Relaxed structures: SnS

In SnS, every Sn atom was replaced by Ge or Pb. Each began in the structure of SnS, and the atoms and the lattice relaxed within its symmetry.

SnS (Pnma), relaxed in rVV10 (our DFT code):
{"group": "Pnma", "cell": {"a": 11.526, "b": 4.066, "c": 4.431}, "sites": [["S", "4c", 0.1491, 0.75, 0.5286], ["Sn", "4c", 0.1216, 0.25, 0.1304]]}

SnS (Pnma), relaxed in LDA (VASP):
{"group": "Pnma", "cell": {"a": 11.058, "b": 3.968, "c": 4.156}, "sites": [["S", "4c", 0.1465, 0.75, 0.5249], ["Sn", "4c", 0.1184, 0.25, 0.1003]]}

SnS (Pnma), relaxed in optB88-vdW (SIESTA):
{"group": "Pnma", "cell": {"a": 11.577, "b": 4.107, "c": 4.356}, "sites": [["S", "4c", 0.1475, 0.75, 0.5382], ["Sn", "4c", 0.1216, 0.25, 0.1243]]}

PbS (Fm-3m), relaxed in rVV10 (our DFT code):
{"group": "Fm-3m", "cell": {"a": 6.03}, "sites": [["Pb", "4a", 0, 0, 0], ["S", "4b", 0, 0, 0.5]]}

PbS (started in Fm-3m), relaxed in optB88-vdW (SIESTA):
{"group": "I4/mmm", "cell": {"a": 4.264, "c": 6.048}, "sites": [["Pb", "2a", 0, 0, 0], ["S", "2b", 0, 0, 0.5]]}

PbS (Pnma), held on the lattice of SnS, relaxed in rVV10 (our DFT code):
{"group": "Pnma", "cell": {"a": 11.526, "b": 4.066, "c": 4.431}, "sites": [["Pb", "4c", 0.125, 0.25, 0.2496], ["S", "4c", 0.125, 0.75, 0.7505]]}

PbS (Pnma), held on the lattice of SnS, relaxed in r2SCAN+rVV10 (our DFT code):
{"group": "Pnma", "cell": {"a": 11.227, "b": 3.96, "c": 4.433}, "sites": [["Pb", "4c", 0.125, 0.25, 0.251], ["S", "4c", 0.125, 0.75, 0.7493]]}
